Sr4SiGeO8 (F222)

Sr4SiGeO8 was modelled from Sr2GeO4 (Fddd) by replacing 50% of the Ge by Si in an ordered pattern.

How was it computed?
r2SCAN: meta-GGA DFT, gave the structure
HSE06: hybrid DFT, relaxed for itself
PBEsol: plane-wave DFT, relaxed for itself

Computing times, on virtual CPUs of a shared AMD EPYC server
Method | k-points | One run
r2SCAN | 5×5×5 | 84 s on 1 CPU
PBEsol | 5×5×5 | 63 s on 1 CPU
r2SCAN+D3(BJ)-ATM | 5×5×5 | 41 s on 1 CPU
RS-DDH | 3×3×3 | 69 s on 1 CPU
HSE06 | 3×3×3 | 79 s on 1 CPU
One run is the wall time to compute the 14-atom cell from scratch, at fixed geometry with those k-points, plus any analysis of its bands, orbitals and charges, which differs between methods. One run of RS-DDH leaves out the run for its permittivity. Semilocal runs correct the energies, forces and stresses of HSE06 for a coarse k-mesh, and a single run's time leaves them out.

The HSE06 k-mesh is coarse, which can put its gap about 0.05 eV off.

Where are the atoms?
The crystal is orthorhombic (F222). Its primitive cell in POSCAR format:
Sr4SiGeO8
1.0
0 5.1622 6.5028
3.2479 0 6.5028
3.2479 5.1622 0
O Si Ge Sr
8 1 1 4
Direct
0.3036 0.8357 0.4842
0.9302 0.436 0.7668
0.8357 0.3036 0.3765
0.436 0.9302 0.8669
0.3765 0.4842 0.8357
0.8669 0.7668 0.436
0.4842 0.3765 0.3036
0.7668 0.8669 0.9302
0.75 0.75 0.75
0.5 0.5 0.5
0.0636 0.4364 0.0636
0.1856 0.8144 0.1856
0.4364 0.0636 0.4364
0.8144 0.1856 0.8144

What does the calculation predict?
Band gap (eV): r2SCAN gives 4.30, HSE06 gives 5.35, PBEsol gives 3.65
Formation energy (eV/atom): r2SCAN gives −2.983, HSE06 gives −2.826, PBEsol gives −2.818
Volume per atom (Å³): r2SCAN gives 15.58, HSE06 gives 15.61, PBEsol gives 15.38
Mean static permittivity: r2SCAN gives 8.4, PBEsol gives 9.0

In r2SCAN the gap is indirect; the valence edge is mainly O p; the conduction edge is mainly Sr s and O s. The hybrid RS-DDH in a DFT program disagrees on the band gap, giving 6.79 eV.

What is known of its stability?
At 0 K, r2SCAN finds no imaginary vibration at the zone centre. Its r2SCAN energy of mixing from Sr2GeO4 and Sr2SiO4 in the Fddd structure is +3 meV/atom.